Relaxed structures: LaH2

Hydrostatic pressure was applied to LaH2. The atoms and the lattice relaxed at each pressure.

LaH2 (Fm-3m), at 2.5 GPa, relaxed in PBEsol (our DFT code):
{"group": "Fm-3m", "cell": {"a": 5.53}, "sites": [["H", "8c", 0.25, 0.25, 0.25], ["La", "4a", 0, 0, 0]]}

LaH2 (Fm-3m), at 2.5 GPa, relaxed in LDA (VASP):
{"group": "Fm-3m", "cell": {"a": 5.497}, "sites": [["H", "8c", 0.25, 0.25, 0.25], ["La", "4a", 0, 0, 0]]}

LaH2 (Fm-3m), at 2.5 GPa, relaxed in r2SCAN (our DFT code):
{"group": "Fm-3m", "cell": {"a": 5.597}, "sites": [["H", "8c", 0.25, 0.25, 0.25], ["La", "4a", 0, 0, 0]]}

LaH2 (Fm-3m), at 5 GPa, relaxed in PBEsol (our DFT code):
{"group": "Fm-3m", "cell": {"a": 5.473}, "sites": [["H", "8c", 0.25, 0.25, 0.25], ["La", "4a", 0, 0, 0]]}

LaH2 (Fm-3m), at 5 GPa, relaxed in LDA (VASP):
{"group": "Fm-3m", "cell": {"a": 5.442}, "sites": [["H", "8c", 0.25, 0.25, 0.25], ["La", "4a", 0, 0, 0]]}

LaH2 (Fm-3m), at 5 GPa, relaxed in r2SCAN (our DFT code):
{"group": "Fm-3m", "cell": {"a": 5.537}, "sites": [["H", "8c", 0.25, 0.25, 0.25], ["La", "4a", 0, 0, 0]]}

LaH2 (Fm-3m), at 10 GPa, relaxed in PBEsol (our DFT code):
{"group": "Fm-3m", "cell": {"a": 5.374}, "sites": [["H", "8c", 0.25, 0.25, 0.25], ["La", "4a", 0, 0, 0]]}

LaH2 (Fm-3m), at 10 GPa, relaxed in LDA (VASP):
{"group": "Fm-3m", "cell": {"a": 5.348}, "sites": [["H", "8c", 0.25, 0.25, 0.25], ["La", "4a", 0, 0, 0]]}

LaH2 (Fm-3m), at 10 GPa, relaxed in r2SCAN (our DFT code):
{"group": "Fm-3m", "cell": {"a": 5.435}, "sites": [["H", "8c", 0.25, 0.25, 0.25], ["La", "4a", 0, 0, 0]]}
